Tetragonal K3Mg2F7 from first principles

K3Mg2F7 was built from K3Zn2F7 (I4/mmm) by replacing Zn by Mg.

r2SCAN: meta-GGA DFT (VASP), gave the structure
G0W0@HSE06: many-body GW (VASP), at the r2SCAN geometry
PBEsol: plane-wave DFT (VASP), relaxed for itself

Computing times, on virtual CPUs of a shared AMD EPYC server
Method | k-points | One run
r2SCAN (VASP) | 6×6×6 | not given
PBEsol (VASP) | 6×6×6 | not given
LAK (VASP) | 6×6×6 | not given
TM (VASP) | 6×6×6 | not given
HSE06 (Quantum ESPRESSO) | 3×3×3 | 21 min on 16 CPUs
DD-RSH-CAM (VASP) | 3×3×3 | not given
G0W0@HSE06 (VASP) | 2×2×2 | not given
evGW@r2SCAN (VASP) | 2×2×2 | not given
G0W0+BSE (VASP) | 4×4×4 | not given
One run is the wall time to compute the 12-atom cell from scratch, at fixed geometry with those k-points, plus any analysis of its bands, orbitals and charges, which differs between methods. One run of DD-RSH-CAM (VASP) leaves out the run for its permittivity. The time of a method with +BSE in its name includes its semilocal bands and screening, but not the run whose gap it borrows.

The G0W0@HSE06 gap is rough, as its basis and k-mesh aren't fully converged. Optical values are for the mean permittivity over polarisations, from direct transitions, broadened by 0.1 eV or more, and lack excitons, local fields and phonons. They have a k-mesh of their own, which can leave them a few per cent off. For G0W0@HSE06 they come from the transitions of r2SCAN, all moved by the difference between the direct gaps, which can jump by a few tenths of an eV where that gap changes its k-point or its bands. The onset of absorption is not the band gap. In tests on known crystals, it was typically 23% too low in PBEsol and 8% too low in r2SCAN.

data_K3Mg2F7
_symmetry_space_group_name_H-M 'I4/mmm'
_symmetry_Int_Tables_number 139
_cell_length_a 3.96
_cell_length_b 3.96
_cell_length_c 21.035
_cell_angle_alpha 90
_cell_angle_beta 90
_cell_angle_gamma 90
loop_
_atom_site_label
_atom_site_fract_x
_atom_site_fract_y
_atom_site_fract_z
F1 0 0 0.5
F2 0 0 0.3107
F3 0 0.5 0.0942
K1 0 0 0
K2 0 0 0.186
Mg1 0 0 0.4051

Property | Method and value
Band gap (eV) | r2SCAN gives 7.71, G0W0@HSE06 gives 11.46, PBEsol gives 6.73
Formation energy (eV/atom) | r2SCAN gives −3.502, PBEsol gives −3.225
Volume per atom (Å³) | r2SCAN gives 13.74, PBEsol gives 13.86
Onset of strong absorption (10 per μm), in eV | G0W0@HSE06 gives 11.85, PBEsol gives 8.06

In r2SCAN the gap is indirect; the valence edge is mainly F p. evGW@r2SCAN tends to overestimate gaps. The self-consistent evGW@r2SCAN in the program VASP gives a band gap of 12.24 eV. Excitons were added by the Bethe-Salpeter equation (G0W0+BSE, in VASP), on PBEsol bands moved rigidly to the gap of G0W0@HSE06. In tests, such excitons' binding energies lay up to 35% above those of published calculations. The ions are held still. In a polar crystal their screening weakens the real binding, at times severalfold if it is well under 1 eV. The equation's k-mesh and limited bands can put its refractive index 5% off, or 10% near the absorption edge. Too narrow a borrowed gap puts the excitons too low by as much, and an index too high. In G0W0+BSE, the lowest direct exciton's binding energy is 2.00 eV, the lowest bright exciton's energy is 9.67 eV, the onset of strong absorption is 9.47 eV and the mean refractive index at 589 nm is 1.41. The binding energy counts from the smallest direct gap, and that exciton is bright.

At 0 K, the machine-learned potential PET-MAD-S 1.6 finds no imaginary vibration in a supercell of 48 atoms.